Relaxed structures: Au5Sn

In Au5Sn, one Sn atom in 4 was replaced by Al or In. All runs used one cell of 24 atoms, in which the atoms and the lattice relaxed.

Au5Sn (R32), relaxed in PBE (VASP):
{"group": "R32", "cell": {"a": 5.154, "c": 14.778}, "sites": [["Au", "6c", 0, 0, 0.3292], ["Au", "9e", 0, 0.6728, 0.5], ["Sn", "3a", 0, 0, 0]]}

Al substituting for Sn in Au5Sn (R32), 1 in 4, relaxed in PBE (VASP):
{"group": "R32", "cell": {"a": 10.224, "c": 14.767}, "sites": [["Al", "3a", 0, 0, 0], ["Au", "6c", 0, 0, 0.3282], ["Au", "9e", 0, 0.1656, 0.5], ["Au", "9e", 0, 0.6681, 0.5], ["Au", "18f", 0.0059, 0.1669, 0.8382], ["Au", "18f", 0.0082, 0.5047, 0.6697], ["Sn", "9d", 0, 0.4979, 0]]}

In substituting for Sn in Au5Sn (R32), 1 in 4, relaxed in PBE (VASP):
{"group": "R32", "cell": {"a": 10.276, "c": 14.827}, "sites": [["Au", "6c", 0, 0, 0.3293], ["Au", "9e", 0, 0.1637, 0.5], ["Au", "9e", 0, 0.6633, 0.5], ["Au", "18f", 0.0017, 0.1686, 0.8338], ["Au", "18f", 0.0017, 0.5008, 0.6706], ["In", "3a", 0, 0, 0], ["Sn", "9d", 0, 0.4996, 0]]}
